Computed properties of MgSn4Se5 (I4/m)

MgSn4Se5 was built from CdSn4Te5 (I4) by replacing Cd by Mg, then replacing Te by Se.

The geometry is from r2SCAN (VASP, 450 eV cutoff) under symmetry constraints. Single-point runs followed with all-electron PBEsol+SOC (FLEUR). Values from the hybrid HSE06 (VASP) and PBEsol (VASP) follow a separate relaxation.

Computing times, on virtual CPUs of a shared Intel Xeon server
Method | k-points | One run
r2SCAN (VASP) | 4×4×4 | not given
PBEsol (VASP) | 4×4×4 | not given
PBEsol+SOC (FLEUR) | 4×4×4 | 19 min on 2 CPUs
LAK (VASP) | 4×4×4 | not given
HSE06 (VASP) | 3×3×3 | not given
One run is the wall time to compute the 10-atom cell from scratch, at fixed geometry with those k-points, plus any analysis of its bands, orbitals and charges, which differs between methods. Semilocal runs correct the energies, forces and stresses of HSE06 (VASP) for a coarse k-mesh, and a single run's time leaves them out.

The HSE06 k-mesh is coarse, which can put its gap about 0.05 eV off.

Band gap (eV): r2SCAN gives 0.52, HSE06 gives 0.63, PBEsol gives 0.09, PBEsol+SOC gives 0.22
Formation energy (eV/atom): r2SCAN gives −0.588, HSE06 gives −0.574, PBEsol gives −0.576
Volume per atom (Å³): r2SCAN gives 26.48, HSE06 gives 26.31, PBEsol gives 25.50
Bulk modulus (GPa): r2SCAN gives 44, PBEsol gives 53
Harmonic-mean electron mass (m_e): r2SCAN gives 0.195
Harmonic-mean hole mass (m_e): r2SCAN gives 0.17
Shear modulus (GPa): r2SCAN gives 20, PBEsol gives 27
Highest TO phonon at Γ (cm⁻¹): PBEsol gives 202

In r2SCAN the gap is indirect; the valence edge is mainly Se p and Sn s; the conduction edge is mainly Sn p and Se s. LAK in the program VASP disagrees on the band gap, giving 1.16 eV.

At 0 K, PBEsol finds no imaginary vibration at the zone centre, though the machine-learned potential MACE-MPA-0 finds it unstable, with imaginary vibration at the zone centre (down to 53i cm⁻¹).

The crystal is tetragonal, I4/m (No. 87), with a = 9.397 Å, c = 5.998 Å. Its sites are Mg 2a (0, 0, 0); Sn 8h (0.392, 0.205, 0); Se 2b (0, 0, 1/2), 8h (0.100, 0.275, 0). Mg has 6 Se at 2.75 to 3.00 Å; Sn has 6 Se at 2.82 to 3.29 Å.